Relaxed structures: Fe5Ir7

In Fe5Ir7, a fraction x of the Fe atoms was replaced by Co. Every composition used one cell of 12 atoms with 5 of these sites, and the atoms and the lattice relaxed.

Fe5Ir7 (Cmmm), spin-polarized, not the ground state, relaxed in PBEsol:
{"group": "Cmmm", "cell": {"a": 5.264, "b": 15.658, "c": 3.704}, "sites": [["Fe", "2a", 0, 0, 0], ["Fe", "4f", 0.25, 0.25, 0.5], ["Fe", "4i", 0, 0.1682, 0], ["Ir", "2b", 0, 0.5, 0], ["Ir", "4i", 0, 0.3268, 0], ["Ir", "8q", 0.2424, 0.0867, 0.5]]}

Fe5Ir7 (Cmmm), spin-polarized, not the ground state, relaxed in HSE06 (doubtful):
{"group": "Cmmm", "cell": {"a": 5.414, "b": 16.008, "c": 3.818}, "sites": [["Fe", "2a", 0, 0, 0], ["Fe", "4f", 0.25, 0.25, 0.5], ["Fe", "4i", 0, 0.164, 0], ["Ir", "2b", 0, 0.5, 0], ["Ir", "4i", 0, 0.3307, 0], ["Ir", "8q", 0.2451, 0.4134, 0.5]]}

Fe5Ir7 (Cmmm), spin-polarized, not the ground state, relaxed in HSEsol:
{"group": "Cmmm", "cell": {"a": 5.335, "b": 16.077, "c": 3.752}, "sites": [["Fe", "2a", 0, 0, 0], ["Fe", "4f", 0.25, 0.25, 0.5], ["Fe", "4i", 0, 0.1658, 0], ["Ir", "2b", 0, 0.5, 0], ["Ir", "4i", 0, 0.3326, 0], ["Ir", "8q", 0.2479, 0.4143, 0.5]]}

Fe4CoIr7 (Cmmm), spin-polarized, not the ground state, relaxed in HSEsol:
{"group": "Cmmm", "cell": {"a": 5.324, "b": 15.763, "c": 3.818}, "sites": [["Co", "2a", 0, 0, 0], ["Fe", "4f", 0.25, 0.25, 0.5], ["Fe", "4i", 0, 0.1602, 0], ["Ir", "2b", 0, 0.5, 0], ["Ir", "4i", 0, 0.3305, 0], ["Ir", "8q", 0.248, 0.4137, 0.5]]}

Fe2Co3Ir7 (Cmmm), spin-polarized, relaxed in PBEsol:
{"group": "Cmmm", "cell": {"a": 5.251, "b": 15.661, "c": 3.694}, "sites": [["Co", "2a", 0, 0, 0], ["Co", "4f", 0.25, 0.25, 0.5], ["Fe", "4i", 0, 0.1699, 0], ["Ir", "2b", 0, 0.5, 0], ["Ir", "4i", 0, 0.3278, 0], ["Ir", "8q", 0.2429, 0.0863, 0.5]]}

Fe2Co3Ir7 (Cmmm), spin-polarized, relaxed in HSE06:
{"group": "Cmmm", "cell": {"a": 5.375, "b": 16.07, "c": 3.758}, "sites": [["Co", "2a", 0, 0, 0], ["Co", "4f", 0.25, 0.25, 0.5], ["Fe", "4i", 0, 0.1696, 0], ["Ir", "2b", 0, 0.5, 0], ["Ir", "4i", 0, 0.3331, 0], ["Ir", "8q", 0.2496, 0.4156, 0.5]]}

Fe2Co3Ir7 (Cmmm), spin-polarized, relaxed in HSEsol:
{"group": "Cmmm", "cell": {"a": 5.331, "b": 15.949, "c": 3.716}, "sites": [["Co", "2a", 0, 0, 0], ["Co", "4f", 0.25, 0.25, 0.5], ["Fe", "4i", 0, 0.17, 0], ["Ir", "2b", 0, 0.5, 0], ["Ir", "4i", 0, 0.3324, 0], ["Ir", "8q", 0.2495, 0.0845, 0.5]]}

FeCo4Ir7 (P2/m), spin-polarized, relaxed in PBEsol:
{"group": "P2/m", "cell": {"a": 5.238, "b": 3.692, "c": 8.236, "beta": 108.49}, "sites": [["Co", "1a", 0, 0, 0], ["Co", "1h", 0.5, 0.5, 0.5], ["Co", "2m", 0.1692, 0, 0.3378], ["Fe", "1f", 0, 0.5, 0.5], ["Ir", "1d", 0.5, 0, 0], ["Ir", "2m", 0.3285, 0, 0.6552], ["Ir", "2n", 0.1558, 0.5, 0.8262], ["Ir", "2n", 0.3285, 0.5, 0.1731]]}

FeCo4Ir7 (P2/m), spin-polarized, relaxed in HSEsol:
{"group": "P2/m", "cell": {"a": 5.299, "b": 3.734, "c": 8.321, "beta": 107.02}, "sites": [["Co", "1a", 0, 0, 0], ["Co", "1h", 0.5, 0.5, 0.5], ["Co", "2m", 0.1667, 0, 0.3384], ["Fe", "1f", 0, 0.5, 0.5], ["Ir", "1d", 0.5, 0, 0], ["Ir", "2m", 0.3386, 0, 0.6643], ["Ir", "2n", 0.1675, 0.5, 0.8308], ["Ir", "2n", 0.333, 0.5, 0.1716]]}

Co5Ir7 (Cmmm), spin-polarized, relaxed in PBEsol (doubtful: two programs disagree under PBEsol):
{"group": "Cmmm", "cell": {"a": 5.235, "b": 15.621, "c": 3.686}, "sites": [["Co", "2a", 0, 0, 0], ["Co", "4f", 0.25, 0.25, 0.5], ["Co", "4i", 0, 0.1695, 0], ["Ir", "2b", 0, 0.5, 0], ["Ir", "4i", 0, 0.3276, 0], ["Ir", "8q", 0.2425, 0.0866, 0.5]]}
